Relaxed structures: Ti5Co6Cu

A uniaxial stress strained Ti5Co6Cu along [001]. Positive strain is tensile. Indices refer to the conventional cell of the ordered crystal (Immm). On the cubic axes of the simpler crystal in which Ti and Cu aren't told apart, [001] is of the type <110>. The atoms and the rest of the lattice relaxed, so that the only stress is the imposed one.

Ti5Co6Cu (Immm), relaxed in PBEsol:
{"group": "Immm", "cell": {"a": 4.043, "b": 6.018, "c": 12.049}, "sites": [["Co", "4h", 0, 0.2735, 0.5], ["Co", "8l", 0, 0.2377, 0.1703], ["Cu", "2d", 0, 0.5, 0], ["Ti", "2a", 0, 0, 0], ["Ti", "4i", 0, 0, 0.3502], ["Ti", "4j", 0, 0.5, 0.3266]]}

Ti5Co6Cu (Immm), relaxed in HSE06:
{"group": "Immm", "cell": {"a": 4.007, "b": 6.222, "c": 11.878}, "sites": [["Co", "4h", 0, 0.2788, 0.5], ["Co", "8l", 0, 0.233, 0.1708], ["Cu", "2d", 0, 0.5, 0], ["Ti", "2a", 0, 0, 0], ["Ti", "4i", 0, 0, 0.3532], ["Ti", "4j", 0, 0.5, 0.3244]]}

Ti5Co6Cu (Immm), -3% uniaxial strain along [001], relaxed in r2SCAN:
{"group": "Immm", "cell": {"a": 4.061, "b": 6.236, "c": 11.681}, "sites": [["Co", "4h", 0, 0.2774, 0.5], ["Co", "8l", 0, 0.2344, 0.1698], ["Cu", "2d", 0, 0.5, 0], ["Ti", "2a", 0, 0, 0], ["Ti", "4i", 0, 0, 0.3535], ["Ti", "4j", 0, 0.5, 0.3237]]}

Ti5Co6Cu (Immm), -3% uniaxial strain along [001], relaxed in PBEsol:
{"group": "Immm", "cell": {"a": 4.043, "b": 6.167, "c": 11.688}, "sites": [["Co", "4h", 0, 0.2763, 0.5], ["Co", "8l", 0, 0.235, 0.1697], ["Cu", "2d", 0, 0.5, 0], ["Ti", "2a", 0, 0, 0], ["Ti", "4i", 0, 0, 0.3527], ["Ti", "4j", 0, 0.5, 0.3242]]}

Ti5Co6Cu (Immm), -3% uniaxial strain along [001], relaxed in HSE06:
{"group": "Immm", "cell": {"a": 4.048, "b": 6.281, "c": 11.523}, "sites": [["Co", "4h", 0, 0.2807, 0.5], ["Co", "8l", 0, 0.2315, 0.1706], ["Cu", "2d", 0, 0.5, 0], ["Ti", "2a", 0, 0, 0], ["Ti", "4i", 0, 0, 0.3549], ["Ti", "4j", 0, 0.5, 0.323]]}

Ti5Co6Cu (Immm), -1.5% uniaxial strain along [001], relaxed in r2SCAN:
{"group": "Immm", "cell": {"a": 4.048, "b": 6.183, "c": 11.861}, "sites": [["Co", "4h", 0, 0.2762, 0.5], ["Co", "8l", 0, 0.2355, 0.1699], ["Cu", "2d", 0, 0.5, 0], ["Ti", "2a", 0, 0, 0], ["Ti", "4i", 0, 0, 0.3525], ["Ti", "4j", 0, 0.5, 0.3246]]}

Ti5Co6Cu (Immm), -1.5% uniaxial strain along [001], relaxed in PBEsol:
{"group": "Immm", "cell": {"a": 4.039, "b": 6.099, "c": 11.869}, "sites": [["Co", "4h", 0, 0.275, 0.5], ["Co", "8l", 0, 0.2362, 0.1699], ["Cu", "2d", 0, 0.5, 0], ["Ti", "2a", 0, 0, 0], ["Ti", "4i", 0, 0, 0.3516], ["Ti", "4j", 0, 0.5, 0.3253]]}

Ti5Co6Cu (Immm), -1.5% uniaxial strain along [001], relaxed in HSE06:
{"group": "Immm", "cell": {"a": 4.027, "b": 6.248, "c": 11.701}, "sites": [["Co", "4h", 0, 0.2798, 0.5], ["Co", "8l", 0, 0.2322, 0.1707], ["Cu", "2d", 0, 0.5, 0], ["Ti", "2a", 0, 0, 0], ["Ti", "4i", 0, 0, 0.3541], ["Ti", "4j", 0, 0.5, 0.3237]]}

Ti5Co6Cu (Immm), +1.5% uniaxial strain along [001], relaxed in r2SCAN:
{"group": "Immm", "cell": {"a": 4.053, "b": 6.03, "c": 12.222}, "sites": [["Co", "4h", 0, 0.273, 0.5], ["Co", "8l", 0, 0.2384, 0.1705], ["Cu", "2d", 0, 0.5, 0], ["Ti", "2a", 0, 0, 0], ["Ti", "4i", 0, 0, 0.3499], ["Ti", "4j", 0, 0.5, 0.327]]}

Ti5Co6Cu (Immm), +1.5% uniaxial strain along [001], relaxed in PBEsol:
{"group": "Immm", "cell": {"a": 4.051, "b": 5.933, "c": 12.231}, "sites": [["Co", "4h", 0, 0.2718, 0.5], ["Co", "8l", 0, 0.2396, 0.1708], ["Cu", "2d", 0, 0.5, 0], ["Ti", "2a", 0, 0, 0], ["Ti", "4i", 0, 0, 0.3489], ["Ti", "4j", 0, 0.5, 0.3279]]}

Ti5Co6Cu (Immm), +1.5% uniaxial strain along [001], relaxed in HSE06:
{"group": "Immm", "cell": {"a": 3.989, "b": 6.193, "c": 12.058}, "sites": [["Co", "4h", 0, 0.2772, 0.5], ["Co", "8l", 0, 0.2338, 0.1707], ["Cu", "2d", 0, 0.5, 0], ["Ti", "2a", 0, 0, 0], ["Ti", "4i", 0, 0, 0.3521], ["Ti", "4j", 0, 0.5, 0.325]]}

Ti5Co6Cu (Immm), +3% uniaxial strain along [001], relaxed in r2SCAN:
{"group": "Immm", "cell": {"a": 4.07, "b": 5.931, "c": 12.403}, "sites": [["Co", "4h", 0, 0.271, 0.5], ["Co", "8l", 0, 0.2406, 0.1712], ["Cu", "2d", 0, 0.5, 0], ["Ti", "2a", 0, 0, 0], ["Ti", "4i", 0, 0, 0.3483], ["Ti", "4j", 0, 0.5, 0.3285]]}

Ti5Co6Cu (Immm), +3% uniaxial strain along [001], relaxed in PBEsol:
{"group": "Immm", "cell": {"a": 4.066, "b": 5.838, "c": 12.411}, "sites": [["Co", "4h", 0, 0.2695, 0.5], ["Co", "8l", 0, 0.2417, 0.1715], ["Cu", "2d", 0, 0.5, 0], ["Ti", "2a", 0, 0, 0], ["Ti", "4i", 0, 0, 0.3474], ["Ti", "4j", 0, 0.5, 0.3293]]}

Ti5Co6Cu (Immm), +3% uniaxial strain along [001], relaxed in HSE06:
{"group": "Immm", "cell": {"a": 3.972, "b": 6.166, "c": 12.236}, "sites": [["Co", "4h", 0, 0.2761, 0.5], ["Co", "8l", 0, 0.2346, 0.1709], ["Cu", "2d", 0, 0.5, 0], ["Ti", "2a", 0, 0, 0], ["Ti", "4i", 0, 0, 0.3513], ["Ti", "4j", 0, 0.5, 0.3256]]}

Ti5Co6Cu (Immm), +3% uniaxial strain along [001], other dimensions held, relaxed in r2SCAN:
{"group": "Immm", "cell": {"a": 4.045, "b": 6.116, "c": 12.403}, "sites": [["Co", "4h", 0, 0.2732, 0.5], ["Co", "8l", 0, 0.2384, 0.1706], ["Cu", "2d", 0, 0.5, 0], ["Ti", "2a", 0, 0, 0], ["Ti", "4i", 0, 0, 0.3498], ["Ti", "4j", 0, 0.5, 0.327]]}

Ti5Co6Cu (Immm), +3% uniaxial strain along [001], other dimensions held, relaxed in PBEsol:
{"group": "Immm", "cell": {"a": 4.043, "b": 6.018, "c": 12.411}, "sites": [["Co", "4h", 0, 0.2724, 0.5], ["Co", "8l", 0, 0.2395, 0.1709], ["Cu", "2d", 0, 0.5, 0], ["Ti", "2a", 0, 0, 0], ["Ti", "4i", 0, 0, 0.3489], ["Ti", "4j", 0, 0.5, 0.3279]]}

Ti5Co6Cu (Immm), +3% uniaxial strain along [001], other dimensions held, relaxed in HSE06:
{"group": "Immm", "cell": {"a": 4.008, "b": 6.22, "c": 12.236}, "sites": [["Co", "4h", 0, 0.2771, 0.5], ["Co", "8l", 0, 0.2337, 0.1712], ["Cu", "2d", 0, 0.5, 0], ["Ti", "2a", 0, 0, 0], ["Ti", "4i", 0, 0, 0.3514], ["Ti", "4j", 0, 0.5, 0.3256]]}
